Computed properties of Al7P3As4 (R3m)

This crystal was derived from Ga7P3As4 (R3m; itself made from GaAs by substitution) by replacing Ga by Al.

How was it computed?
We optimised the atoms and lattice with plane-wave r2SCAN, keeping the symmetry. We then ran the hybrid HSE06 on the result.

Computing times, on virtual CPUs of a shared AMD EPYC server
Method | k-points | One run
r2SCAN | 8×8×8 | 2.9 min on 1 CPU
HISS | 4×4×4 | 91 s on 2 CPUs
HSE06 | 4×4×4 | 2.2 min on 2 CPUs
One run is the wall time to compute the 14-atom cell from scratch, at fixed geometry with those k-points, plus any analysis of its bands, orbitals and charges, which differs between methods. Semilocal runs correct the energies, forces and stresses of HSE06 for a coarse k-mesh, and a single run's time leaves them out.

The formation energy's elemental references include orthorhombic P. For the thermal conductivity, force constants were fitted to randomly displaced supercells, with k-meshes of their own, for the phonons' Boltzmann equation with three-phonon, four-phonon and isotope scattering. The crystal is perfect, ordered and at its 0 K volume, and conduction and scattering by electrons are left out. With r2SCAN or PBEsol, half of about 90 measured crystals came within a fifth and nine in ten within a factor of 2, not counting the softest and most anharmonic, for which no value is given. A random alloy can conduct several times less than an ordered one, and tens of times less if its masses differ widely. A learned potential lacks long-range dipole forces, and is typically 10 to 25% from DFT. The HSE06 k-mesh is coarse, which can put its gap about 0.05 eV off.

Where are the atoms?
data_Al7P3As4
_symmetry_space_group_name_H-M 'R3m'
_symmetry_Int_Tables_number 160
_cell_length_a 3.954
_cell_length_b 3.954
_cell_length_c 67.809
_cell_angle_alpha 90
_cell_angle_beta 90
_cell_angle_gamma 120
loop_
_atom_site_label
_atom_site_fract_x
_atom_site_fract_y
_atom_site_fract_z
P1 0 0 0.4658
P2 0 0 0.1786
P3 0 0 0.8915
Al1 0 0 0
Al2 0 0 0.7154
Al3 0 0 0.4308
Al4 0 0 0.1436
Al5 0 0 0.8564
Al6 0 0 0.5692
Al7 0 0 0.2846
As1 0 0 0.0362
As2 0 0 0.7516
As3 0 0 0.6055
As4 0 0 0.3208

What is known of its stability?
At 0 K, r2SCAN finds no imaginary vibration at the zone centre.

What does the calculation predict?
Property | Method and value
Band gap (eV) | r2SCAN gives 1.62, HSE06 gives 1.94
Formation energy (eV/atom) | r2SCAN gives −0.675
Volume per atom (Å³) | r2SCAN gives 21.86
Mean lattice thermal conductivity at 300 K (W/(m K)) | r2SCAN gives 51.2

In r2SCAN the gap is indirect; the valence edge is mainly As p. The machine-learned potential PET-OMAD-S disagrees on the formation energy, giving −0.483 eV/atom. PBEsol in a DFT program disagrees on the formation energy, giving −0.491 eV/atom.